Relaxed structures: MgLa2Cu4Si3

In MgLa2Cu4Si3, one Si atom in 9 (5-fold site) was replaced by Al or Zn. All runs used one cell of 30 atoms, in which the atoms and the lattice relaxed.

MgLa2Cu4Si3 (C222), relaxed in r2SCAN (our DFT code):
{"group": "C222", "cell": {"a": 5.898, "b": 5.907, "c": 10.225}, "sites": [["Cu", "2c", 0, 0.5, 0.5], ["Cu", "2d", 0, 0, 0.5], ["Cu", "4k", 0.25, 0.25, 0.1411], ["La", "4k", 0.25, 0.25, 0.7343], ["Mg", "2a", 0, 0, 0], ["Si", "2b", 0, 0.5, 0], ["Si", "4k", 0.25, 0.25, 0.3747]]}

MgLa2Cu4Si3 (C222), relaxed in PBEsol (our DFT code):
{"group": "C222", "cell": {"a": 5.845, "b": 5.856, "c": 10.125}, "sites": [["Cu", "2c", 0, 0.5, 0.5], ["Cu", "2d", 0, 0, 0.5], ["Cu", "4k", 0.25, 0.25, 0.1414], ["La", "4k", 0.25, 0.25, 0.7349], ["Mg", "2a", 0, 0, 0], ["Si", "2b", 0, 0.5, 0], ["Si", "4k", 0.25, 0.25, 0.3747]]}

MgLa2Cu4Si3 (C222), relaxed in N12 (VASP):
{"group": "C222", "cell": {"a": 5.821, "b": 5.827, "c": 10.143}, "sites": [["Cu", "2c", 0, 0.5, 0.5], ["Cu", "2d", 0, 0, 0.5], ["Cu", "4k", 0.25, 0.25, 0.1406], ["La", "4k", 0.25, 0.25, 0.7353], ["Mg", "2a", 0, 0, 0], ["Si", "2b", 0, 0.5, 0], ["Si", "4k", 0.25, 0.25, 0.3738]]}

MgLa2Cu4Si3 (C222), relaxed in HSE06 (our DFT code):
{"group": "C222", "cell": {"a": 5.919, "b": 5.923, "c": 10.284}, "sites": [["Cu", "2c", 0, 0.5, 0.5], ["Cu", "2d", 0, 0, 0.5], ["Cu", "4k", 0.25, 0.25, 0.8589], ["La", "4k", 0.25, 0.25, 0.2684], ["Mg", "2a", 0, 0, 0], ["Si", "2b", 0, 0.5, 0], ["Si", "4k", 0.25, 0.25, 0.6266]]}

Al substituting for Si (5-fold site) in MgLa2Cu4Si3 (C222), 1 in 9, relaxed in r2SCAN (our DFT code):
30
Lattice="4.2039 4.2088 0 -4.1928 8.4065 0 0 0 10.1587" pbc="T T T"
Si 2.101 2.11 0.007
Mg 0.014 4.189 0.002
Mg 4.194 4.225 0.002
Si -2.095 6.306 0.011
Si 2.106 6.304 0.007
Mg 0.007 8.41 0.007
Cu 2.104 4.207 1.443
Cu -2.099 8.426 1.418
Cu 2.114 8.395 1.418
La 0.002 2.103 2.722
La -0.02 6.314 2.656
La 0.035 10.507 2.656
Si 2.104 4.207 3.833
Si -2.09 8.412 3.812
Si 2.105 8.408 3.812
Cu -0.01 4.318 5.047
Cu 1.985 6.323 5.044
Cu -1.971 10.497 5.044
Cu 0.024 12.502 5.047
Cu -2.095 6.306 5.084
Cu 0.007 8.41 5.075
Al 0.002 2.103 6.253
Si -0.002 6.321 6.395
Si 0.016 10.499 6.395
La 2.104 4.207 7.478
La -2.073 8.392 7.479
La 2.088 8.429 7.479
Cu 0.002 2.103 8.744
Cu 0 6.305 8.769
Cu 0.014 10.515 8.769

Al substituting for Si (5-fold site) in MgLa2Cu4Si3 (C222), 1 in 9, relaxed in PBEsol (our DFT code):
30
Lattice="4.1676 4.1725 0 -4.1578 8.3352 0 0 0 10.0545" pbc="T T T"
Mg -0.01 0.02 0.003
Si 2.082 2.092 0.007
Mg 0.013 4.15 0.003
Si 2.089 6.249 0.007
Si -2.077 6.252 0.012
Mg 0.007 8.339 0.006
Cu 2.085 4.171 1.429
Cu 2.095 8.324 1.405
Cu -2.082 8.353 1.405
La -0.02 6.261 2.622
La 0.033 10.416 2.622
La 0.002 2.085 2.692
Si 2.085 4.171 3.792
Si -2.071 8.338 3.771
Si 2.084 8.339 3.771
Cu -0.012 4.286 4.993
Cu -2.077 6.252 5.032
Cu 1.964 6.27 4.988
Cu 0.007 8.339 5.027
Cu -1.95 10.407 4.988
Cu 0.025 12.391 4.993
Al 0.002 2.085 6.185
Si -0.006 6.271 6.334
Si 0.019 10.406 6.334
La 2.085 4.171 7.405
La -2.057 8.322 7.409
La 2.07 8.355 7.409
Cu 0.002 2.085 8.646
Cu 0 6.249 8.681
Cu 0.013 10.428 8.681

Al substituting for Si (5-fold site) in MgLa2Cu4Si3 (C222), 1 in 9, relaxed in N12 (VASP):
30
Lattice="4.1529 4.1555 0 -4.1491 8.3072 0 0 0 10.0596" pbc="T T T"
Mg -0.009 0.018 0.003
Si 2.072 2.088 0.007
Mg 0.011 4.136 0.003
Si -2.074 6.231 0.013
Si 2.082 6.222 0.007
Mg 0.003 8.308 0.007
Cu 2.077 4.155 1.424
Cu -2.08 8.326 1.39
Cu 2.085 8.291 1.39
La -0.024 6.239 2.618
La 0.029 10.378 2.618
La 0.001 2.077 2.681
Si 2.077 4.155 3.789
Si -2.069 8.308 3.758
Si 2.074 8.309 3.758
Cu -0.016 4.257 4.996
Cu -2.074 6.231 5.033
Cu 1.97 6.251 4.991
Cu 0.003 8.308 5.026
Cu -1.965 10.366 4.991
Cu 0.021 12.36 4.996
Al 0.001 2.077 6.196
Si 0 6.244 6.343
Si 0.005 10.373 6.343
La 2.077 4.155 7.429
La -2.046 8.279 7.429
La 2.051 8.338 7.429
Cu 0.001 2.077 8.658
Cu 0.003 6.225 8.694
Cu 0.002 10.392 8.694

Al substituting for Si (5-fold site) in MgLa2Cu4Si3 (C222), 1 in 9, relaxed in HSE06 (our DFT code):
30
Lattice="4.219 4.226 0 -4.2151 8.4481 0 0 0 10.19" pbc="T T T"
Si 2.108 2.123 0.002
Si -2.107 6.336 0.017
Si 2.112 6.328 0.002
Mg 0.003 8.449 0.009
Cu 2.11 4.225 1.448
Cu 2.122 8.427 1.418
Cu -2.117 8.472 1.418
La 0.001 2.112 2.742
La -0.03 6.341 2.688
La 0.036 10.558 2.688
Si 2.11 4.225 3.838
Si 2.11 8.444 3.812
Si -2.105 8.455 3.812
Cu -0.014 4.322 5.067
Cu -2.107 6.336 5.096
Cu 2.005 6.354 5.061
Cu 0.003 8.449 5.082
Cu -1.999 10.545 5.061
Cu 0.019 12.577 5.067
Al 0.001 2.112 6.29
Si 0.007 6.346 6.426
Si -0.002 10.553 6.426
La 2.11 4.225 7.488
La -2.077 8.419 7.475
La 2.082 8.48 7.475
Cu 0.001 2.112 8.772
Cu -0.002 6.335 8.803
Cu 0.007 10.564 8.803
Mg 0.013 4.209 10.188
Mg 4.207 4.242 10.188

Zn substituting for Si (5-fold site) in MgLa2Cu4Si3 (C222), 1 in 9, relaxed in r2SCAN (our DFT code):
30
Lattice="4.2079 4.2103 0 -4.2041 8.4168 0 0 0 10.113" pbc="T T T"
Si 2.094 2.122 0.004
Mg 0.033 4.17 0.007
Mg 4.176 4.249 0.007
Si -2.101 6.313 0.011
Si 2.115 6.297 0.004
Mg 0.002 8.418 -0.001
Cu -2.089 4.181 1.4
Cu -2.114 8.444 1.4
Cu 2.105 4.21 1.468
La -0.032 6.324 2.62
La 0.037 10.512 2.62
La 0.001 2.105 2.758
Si -2.094 8.418 3.795
Si 2.099 8.418 3.795
Si 2.105 4.21 3.861
Cu -0.034 4.376 5.01
Cu 1.924 6.349 5.007
Cu -1.919 10.487 5.007
Cu 0.039 12.46 5.01
Cu -2.101 6.313 5.068
Cu 0.002 8.418 5.055
Zn 0.001 2.105 6.16
Si -0.021 6.342 6.394
Si 0.026 10.494 6.394
La 2.105 4.21 7.401
La -2.095 8.422 7.457
La 2.1 8.414 7.457
Cu 0.001 2.105 8.683
Cu -0.007 6.298 8.752
Cu 0.012 10.538 8.752

Zn substituting for Si (5-fold site) in MgLa2Cu4Si3 (C222), 1 in 9, relaxed in PBEsol (our DFT code):
30
Lattice="4.1768 4.1779 0 -4.1738 8.3528 0 0 0 9.9819" pbc="T T T"
Si 2.077 2.107 0.004
Mg 0.032 4.132 0.009
Mg 4.146 4.223 0.009
Si 2.1 6.248 0.004
Si -2.086 6.265 0.011
Cu -2.075 4.151 1.377
Cu 2.089 4.177 1.446
Cu -2.098 8.379 1.377
La -0.029 6.275 2.585
La 0.033 10.432 2.585
La 0 2.088 2.724
Si -2.076 8.351 3.741
Si 2.08 8.357 3.741
Si 2.089 4.177 3.806
Cu -0.034 4.338 4.948
Cu 1.916 6.299 4.944
Cu -1.912 10.408 4.944
Cu 0.038 12.369 4.948
Cu -2.086 6.265 5.003
Cu 0.002 8.354 4.993
Zn 0 2.088 6.08
Si -0.027 6.3 6.313
Si 0.031 10.408 6.313
La 2.089 4.177 7.306
La 2.087 8.347 7.364
La -2.083 8.36 7.364
Cu 0 2.088 8.556
Cu -0.005 6.246 8.645
Cu 0.009 10.461 8.645
Mg 0.002 8.354 9.979

Zn substituting for Si (5-fold site) in MgLa2Cu4Si3 (C222), 1 in 9, relaxed in N12 (VASP):
30
Lattice="4.1567 4.1566 0 -4.165 8.3214 0 0 0 10.0155" pbc="T T T"
Si 2.065 2.099 0.003
Mg 0.03 4.127 0.008
Mg 4.124 4.189 0.008
Si -2.084 6.24 0.014
Si 2.089 6.216 0.003
Mg -0.005 8.319 0.003
Cu -2.068 4.135 1.371
Cu -2.1 8.346 1.371
Cu 2.077 4.158 1.451
La -0.037 6.252 2.597
La 0.026 10.385 2.597
La -0.001 2.08 2.699
Si -2.077 8.317 3.737
Si 2.066 8.32 3.737
Si 2.077 4.158 3.816
Cu -0.039 4.295 4.963
Cu -2.084 6.24 5.017
Cu 1.932 6.275 4.959
Cu -0.005 8.319 5.006
Cu -1.943 10.362 4.959
Cu 0.028 12.342 4.963
Zn -0.001 2.08 6.124
Si -0.016 6.262 6.335
Si 0.005 10.375 6.335
La 2.077 4.158 7.348
La -2.066 8.302 7.403
La 2.055 8.335 7.403
Cu -0.001 2.08 8.612
Cu -0.004 6.223 8.674
Cu -0.007 10.414 8.674

Zn substituting for Si (5-fold site) in MgLa2Cu4Si3 (C222), 1 in 9, relaxed in HSE06 (our DFT code):
30
Lattice="4.2276 4.2341 0 -4.2319 8.4725 0 0 0 10.1305" pbc="T T T"
Mg 0.04 4.188 0.003
Mg 4.187 4.282 0.003
Si -2.117 6.354 0.02
Mg -0.003 8.471 0.003
Cu -2.096 4.2 1.389
Cu -2.138 8.508 1.389
Cu 2.113 4.235 1.482
La -0.048 6.363 2.634
La 0.042 10.579 2.634
La -0.001 2.118 2.77
Si -2.111 8.475 3.783
Si 2.105 8.467 3.783
Si 2.113 4.235 3.873
Cu -0.044 4.402 5.02
Cu 1.928 6.396 5.013
Cu -1.934 10.546 5.013
Cu 0.038 12.54 5.02
Cu -2.117 6.354 5.077
Cu -0.003 8.471 5.057
Zn -0.001 2.118 6.172
Si -0.011 6.379 6.43
Si 0.005 10.564 6.43
La 2.113 4.235 7.397
La -2.096 8.451 7.456
La 2.09 8.491 7.456
Cu -0.001 2.118 8.693
Cu -0.006 6.334 8.791
Cu 0 10.608 8.791
Si 2.093 2.142 10.124
Si 2.133 6.327 10.124
